Relaxed structures: Mn2PtNi5

In Mn2PtNi5, one Pt atom in 4 was replaced by Ga or Au. All runs used one cell of 32 atoms, in which the atoms and the lattice relaxed.

Mn2PtNi5 (Pbam), spin-polarized, relaxed in r2SCAN:
{"group": "Pbam", "cell": {"a": 5.13, "b": 10.257, "c": 3.617}, "sites": [["Mn", "4g", 0.2405, 0.1294, 0], ["Ni", "2b", 0, 0, 0.5], ["Ni", "4g", 0.2456, 0.8721, 0], ["Ni", "4h", 0.0031, 0.7523, 0.5], ["Pt", "2d", 0, 0.5, 0.5]]}

Ga substituting for Pt in Mn2PtNi5 (Pbam), 1 in 4, spin-polarized, relaxed in r2SCAN:
{"group": "C2/m", "cell": {"a": 10.201, "b": 7.252, "c": 10.209, "beta": 90.67}, "sites": [["Ga", "2d", 0, 0.5, 0.5], ["Mn", "8j", 0.119, 0.2502, 0.8699], ["Mn", "8j", 0.1318, 0.248, 0.3706], ["Ni", "2a", 0, 0, 0], ["Ni", "2b", 0, 0.5, 0], ["Ni", "4i", 0.0031, 0, 0.2476], ["Ni", "4i", 0.004, 0.5, 0.2507], ["Ni", "4i", 0.2454, 0.5, 0.7465], ["Ni", "4i", 0.2467, 0, 0.7463], ["Ni", "4i", 0.2467, 0.5, 0.4988], ["Ni", "8j", 0.1237, 0.2529, 0.6257], ["Ni", "8j", 0.1242, 0.2503, 0.1282], ["Pt", "2c", 0, 0, 0.5], ["Pt", "4i", 0.2498, 0, 0]]}

Ga substituting for Pt in Mn2PtNi5 (Pbam), 1 in 4, spin-polarized, relaxed in PBEsol:
{"group": "C2/m", "cell": {"a": 10.102, "b": 7.156, "c": 10.088, "beta": 90.66}, "sites": [["Ga", "2d", 0, 0.5, 0.5], ["Mn", "8j", 0.1201, 0.2504, 0.8699], ["Mn", "8j", 0.1307, 0.2483, 0.3703], ["Ni", "2a", 0, 0, 0], ["Ni", "2b", 0, 0.5, 0], ["Ni", "4i", 0.0011, 0, 0.2478], ["Ni", "4i", 0.0024, 0.5, 0.2511], ["Ni", "4i", 0.2469, 0.5, 0.4987], ["Ni", "4i", 0.2474, 0.5, 0.7463], ["Ni", "4i", 0.2486, 0, 0.7463], ["Ni", "8j", 0.1228, 0.2502, 0.1284], ["Ni", "8j", 0.1252, 0.2523, 0.6258], ["Pt", "2c", 0, 0, 0.5], ["Pt", "4i", 0.25, 0, 0.9999]]}

Au substituting for Pt in Mn2PtNi5 (Pbam), 1 in 4, spin-polarized, relaxed in r2SCAN:
{"group": "C2/m", "cell": {"a": 10.273, "b": 7.245, "c": 10.276, "beta": 90.16}, "sites": [["Au", "2d", 0, 0.5, 0.5], ["Mn", "8j", 0.1201, 0.2497, 0.871], ["Mn", "8j", 0.1312, 0.247, 0.3689], ["Ni", "2a", 0, 0, 0], ["Ni", "2b", 0, 0.5, 0], ["Ni", "4i", 0.0018, 0, 0.2471], ["Ni", "4i", 0.002, 0.5, 0.2461], ["Ni", "4i", 0.2472, 0.5, 0.7482], ["Ni", "4i", 0.2485, 0, 0.7479], ["Ni", "4i", 0.2493, 0, 0.5003], ["Ni", "8j", 0.1231, 0.2497, 0.1273], ["Ni", "8j", 0.1272, 0.2486, 0.6291], ["Pt", "2c", 0, 0, 0.5], ["Pt", "4i", 0.2499, 0.5, 0.0001]]}

Au substituting for Pt in Mn2PtNi5 (Pbam), 1 in 4, spin-polarized, relaxed in PBEsol:
{"group": "C2/m", "cell": {"a": 10.157, "b": 7.157, "c": 10.138, "beta": 90.3}, "sites": [["Au", "2d", 0, 0.5, 0.5], ["Mn", "8j", 0.121, 0.2497, 0.8708], ["Mn", "8j", 0.1305, 0.2467, 0.3688], ["Ni", "2a", 0, 0, 0], ["Ni", "2b", 0, 0.5, 0], ["Ni", "4i", 0, 0, 0.2468], ["Ni", "4i", 0.0002, 0.5, 0.2457], ["Ni", "4i", 0.2485, 0.5, 0.7481], ["Ni", "4i", 0.2492, 0, 0.5003], ["Ni", "4i", 0.2495, 0.5, 0.2522], ["Ni", "8j", 0.1221, 0.2497, 0.1274], ["Ni", "8j", 0.1281, 0.2484, 0.6293], ["Pt", "2c", 0, 0, 0.5], ["Pt", "4i", 0.2499, 0.5, 0.0001]]}
